Crystal record: Re2OsB2 (P4/mbm)

This crystal was modelled from Re2FeB2 (P4/mbm; itself made from W2MnB2 by substitution) by replacing Fe by Os.

How was it computed?
r2SCAN: meta-GGA DFT (VASP), gave the structure
SevenNet-0: machine-learned potential, relaxed for itself

Computing times, on virtual CPUs of a shared Intel Xeon server
Method | k-points | One run
r2SCAN (VASP) | 6×6×9 | not given
r2SCAN (GPAW) | 6×6×9 | 3 min on 8 CPUs
r2SCAN+rVV10 (VASP) | 6×6×9 | not given
SevenNet-0 | n/a | under 1 s on 1 CPU
One run is the wall time to compute the 10-atom cell from scratch, at fixed geometry with those k-points, plus any analysis of its bands, orbitals and charges, which differs between methods.

The density of states is a broadened average over interpolated bands, and can be 20% or more from the value at the Fermi level itself.

Where are the atoms?
The crystal is tetragonal (P4/mbm). Its primitive cell in extended XYZ format, in Å:
10
Lattice="5.4597 0 0 0 5.4597 0 0 0 3.6856" pbc="T T T"
B 3.371 0.642 0
B 2.088 4.818 0
B 4.818 3.371 0
B 0.642 2.088 0
Os 2.73 2.73 0
Os 0 0 0
Re 3.664 4.526 1.843
Re 1.796 0.934 1.843
Re 0.934 3.664 1.843
Re 4.526 1.796 1.843

What does the calculation predict?
Formation energy (eV/atom): r2SCAN gives −0.052, SevenNet-0 gives −0.046
Volume per atom (Å³): r2SCAN gives 10.99, SevenNet-0 gives 11.25
Density of states at E_F (states/eV per atom): r2SCAN gives 0.52

It has no band gap in r2SCAN, and the states at the Fermi level are mainly Re d and Os d.

What is known of its stability?
At 0 K, SevenNet-0 finds it unstable, with imaginary vibration at the zone centre (down to 55i cm⁻¹).